Relaxed structures: InGa3AlN5

One point defect at a time was put into InGa3AlN5: N vacancy (site 3 of 5); Ga vacancy (site 1 of 3); In-on-Ga antisite (site 3 of 3). The perfect cell has 40 atoms. Its lattice was held, and the atoms relaxed.

InGa3AlN5 (R3m), relaxed in r2SCAN:
{"group": "R3m", "cell": {"a": 3.225, "c": 39.897}, "sites": [["Al", "3a", 0, 0, 0.0033], ["Ga", "3a", 0, 0, 0.1966], ["Ga", "3a", 0, 0, 0.4002], ["Ga", "3a", 0, 0, 0.7984], ["In", "3a", 0, 0, 0.6002], ["N", "3a", 0, 0, 0.1478], ["N", "3a", 0, 0, 0.3512], ["N", "3a", 0, 0, 0.5459], ["N", "3a", 0, 0, 0.7497], ["N", "3a", 0, 0, 0.9567]]}

InGa3AlN5 (R3m), relaxed in PBEsol:
{"group": "R3m", "cell": {"a": 3.226, "c": 39.849}, "sites": [["Al", "3a", 0, 0, 0.9967], ["Ga", "3a", 0, 0, 0.2015], ["Ga", "3a", 0, 0, 0.5998], ["Ga", "3a", 0, 0, 0.8033], ["In", "3a", 0, 0, 0.3999], ["N", "3a", 0, 0, 0.0434], ["N", "3a", 0, 0, 0.2503], ["N", "3a", 0, 0, 0.4541], ["N", "3a", 0, 0, 0.6488], ["N", "3a", 0, 0, 0.8522]]}

A neutral N vacancy (site 3 of 5) in InGa3AlN5 (R3m), 40-atom cell, spin-polarized, relaxed in r2SCAN:
{"group": "R3m", "cell": {"a": 6.45, "c": 39.897}, "sites": [["Al", "3a", 0, 0, 0.9969], ["Al", "9b", 0.1668, 0.3337, 0.33], ["Ga", "3a", 0, 0, 0.2017], ["Ga", "3a", 0, 0, 0.5992], ["Ga", "3a", 0, 0, 0.8068], ["Ga", "9b", 0.1667, 0.3334, 0.933], ["Ga", "9b", 0.1669, 0.3338, 0.1367], ["Ga", "9b", 0.1672, 0.3344, 0.534], ["In", "3a", 0, 0, 0.3996], ["In", "9b", 0.0011, 0.5006, 0.4003], ["N", "3a", 0, 0, 0.0437], ["N", "3a", 0, 0, 0.2503], ["N", "3a", 0, 0, 0.454], ["N", "3a", 0, 0, 0.6483], ["N", "9b", 0.0004, 0.5002, 0.6487], ["N", "9b", 0.0009, 0.5005, 0.8521], ["N", "9b", 0.0026, 0.5013, 0.4549], ["N", "9b", 0.1672, 0.3344, 0.3765], ["N", "9b", 0.1676, 0.3352, 0.5829]]}

A neutral N vacancy (site 3 of 5) in InGa3AlN5 (R3m), 40-atom cell, spin-polarized, relaxed in PBEsol:
{"group": "R3m", "cell": {"a": 6.452, "c": 39.849}, "sites": [["Al", "3a", 0, 0, 0.003], ["Al", "9b", 0.0004, 0.5002, 0.0034], ["Ga", "3a", 0, 0, 0.1933], ["Ga", "3a", 0, 0, 0.401], ["Ga", "3a", 0, 0, 0.7984], ["Ga", "9b", 0, 0.5, 0.4004], ["Ga", "9b", 0.0005, 0.5003, 0.1967], ["Ga", "9b", 0.0017, 0.5008, 0.7994], ["In", "3a", 0, 0, 0.6004], ["In", "9b", 0.1673, 0.3346, 0.933], ["N", "3a", 0, 0, 0.3518], ["N", "3a", 0, 0, 0.546], ["N", "3a", 0, 0, 0.7497], ["N", "3a", 0, 0, 0.9561], ["N", "9b", 0.0011, 0.5006, 0.9566], ["N", "9b", 0.0021, 0.5011, 0.7504], ["N", "9b", 0.1669, 0.3338, 0.6846], ["N", "9b", 0.1672, 0.3343, 0.4812], ["N", "9b", 0.168, 0.336, 0.8784]]}

A neutral Ga vacancy (site 1 of 3) in InGa3AlN5 (R3m), 40-atom cell, spin-polarized, relaxed in r2SCAN:
{"group": "R3m", "cell": {"a": 6.45, "c": 39.897}, "sites": [["Al", "3a", 0, 0, 0.4964], ["Al", "9b", 0.0068, 0.5034, 0.497], ["Ga", "3a", 0, 0, 0.3025], ["Ga", "3a", 0, 0, 0.7017], ["Ga", "9b", 0.001, 0.5005, 0.3035], ["Ga", "9b", 0.1678, 0.3356, 0.0345], ["Ga", "9b", 0.1688, 0.3376, 0.4335], ["In", "3a", 0, 0, 0.9006], ["In", "9b", 0.1673, 0.3346, 0.233], ["N", "3a", 0, 0, 0.155], ["N", "3a", 0, 0, 0.3504], ["N", "3a", 0, 0, 0.5428], ["N", "3a", 0, 0, 0.7504], ["N", "3a", 0, 0, 0.9545], ["N", "9b", 0.0003, 0.5001, 0.3522], ["N", "9b", 0.0015, 0.5008, 0.5435], ["N", "9b", 0.1673, 0.3346, 0.4823], ["N", "9b", 0.1673, 0.3347, 0.287], ["N", "9b", 0.1845, 0.3691, 0.0822]]}

A neutral Ga vacancy (site 1 of 3) in InGa3AlN5 (R3m), 40-atom cell, spin-polarized, relaxed in PBEsol (doubtful):
{"group": "R3m", "cell": {"a": 6.452, "c": 39.849}, "sites": [["Al", "3a", 0, 0, 0.0037], ["Al", "9b", 0.1685, 0.3371, 0.3367], ["Ga", "3a", 0, 0, 0.1976], ["Ga", "3a", 0, 0, 0.7983], ["Ga", "9b", 0.0021, 0.5011, 0.7988], ["Ga", "9b", 0.0039, 0.502, 0.3998], ["Ga", "9b", 0.1671, 0.3343, 0.5299], ["In", "3a", 0, 0, 0.5994], ["In", "9b", 0.0011, 0.5006, 0.6003], ["N", "3a", 0, 0, 0.1496], ["N", "3a", 0, 0, 0.3451], ["N", "3a", 0, 0, 0.5455], ["N", "3a", 0, 0, 0.7496], ["N", "3a", 0, 0, 0.957], ["N", "9b", 0.0011, 0.5006, 0.351], ["N", "9b", 0.0014, 0.5007, 0.5463], ["N", "9b", 0.0362, 0.5181, 0.7511], ["N", "9b", 0.1668, 0.3336, 0.4811], ["N", "9b", 0.1675, 0.335, 0.2897]]}

A neutral In-on-Ga antisite (site 3 of 3) in InGa3AlN5 (R3m), 40-atom cell, relaxed in r2SCAN:
{"group": "R3m", "cell": {"a": 6.45, "c": 39.897}, "sites": [["Al", "3a", 0, 0, 0.9959], ["Al", "9b", 0.001, 0.5005, 0.9967], ["Ga", "3a", 0, 0, 0.2015], ["Ga", "3a", 0, 0, 0.6008], ["Ga", "9b", 0.0013, 0.5006, 0.8032], ["Ga", "9b", 0.0034, 0.5017, 0.2026], ["Ga", "9b", 0.1671, 0.3342, 0.9332], ["In", "3a", 0, 0, 0.4002], ["In", "3a", 0, 0, 0.8037], ["In", "9b", 0.1681, 0.3363, 0.732], ["N", "3a", 0, 0, 0.0419], ["N", "3a", 0, 0, 0.25], ["N", "3a", 0, 0, 0.4544], ["N", "3a", 0, 0, 0.6495], ["N", "3a", 0, 0, 0.8565], ["N", "9b", 0.002, 0.501, 0.0432], ["N", "9b", 0.0025, 0.5012, 0.2511], ["N", "9b", 0.1668, 0.3337, 0.1855], ["N", "9b", 0.1672, 0.3343, 0.982], ["N", "9b", 0.1769, 0.3539, 0.7857]]}

A neutral In-on-Ga antisite (site 3 of 3) in InGa3AlN5 (R3m), 40-atom cell, relaxed in PBEsol:
{"group": "R3m", "cell": {"a": 6.452, "c": 39.849}, "sites": [["Al", "3a", 0, 0, 0.0042], ["Al", "9b", 0.1672, 0.3343, 0.3366], ["Ga", "3a", 0, 0, 0.3992], ["Ga", "3a", 0, 0, 0.7986], ["Ga", "9b", 0.0009, 0.5004, 0.4002], ["Ga", "9b", 0.1672, 0.3344, 0.5302], ["Ga", "9b", 0.1684, 0.3367, 0.1308], ["In", "3a", 0, 0, 0.1964], ["In", "3a", 0, 0, 0.5997], ["In", "9b", 0.003, 0.5015, 0.6012], ["N", "3a", 0, 0, 0.1436], ["N", "3a", 0, 0, 0.3504], ["N", "3a", 0, 0, 0.5457], ["N", "3a", 0, 0, 0.75], ["N", "3a", 0, 0, 0.958], ["N", "9b", 0.0004, 0.5002, 0.1479], ["N", "9b", 0.001, 0.5005, 0.3513], ["N", "9b", 0.0204, 0.5102, 0.5476], ["N", "9b", 0.1677, 0.3354, 0.29], ["N", "9b", 0.1679, 0.3358, 0.0823]]}
